Relaxed structures: Pt2SSe3

One point defect at a time was put into Pt2SSe3: S vacancy; Se-on-S antisite. The perfect cell has 24 atoms. Its lattice was held, and the atoms relaxed.

A neutral Se-on-S antisite in Pt2SSe3 (P3m1), 24-atom cell, relaxed in PBE+D3(BJ) (VASP):
{"group": "P3m1", "cell": {"a": 7.446, "c": 9.541}, "sites": [["Pt", "1b", "1/3", "2/3", 0.5077], ["Pt", "1b", "1/3", "2/3", 0.9976], ["Pt", "3d", 0.3335, 0.1667, 0.9972], ["Pt", "3d", 0.3377, 0.1689, 0.5057], ["S", "3d", 0.5009, 0.0019, 0.6277], ["Se", "1a", 0, 0, 0.134], ["Se", "1a", 0, 0, 0.6413], ["Se", "1c", "2/3", "1/3", 0.3646], ["Se", "1c", "2/3", "1/3", 0.8599], ["Se", "3d", 0.1664, 0.3329, 0.3733], ["Se", "3d", 0.1669, 0.3338, 0.861], ["Se", "3d", 0.5002, 0.0004, 0.1335]]}
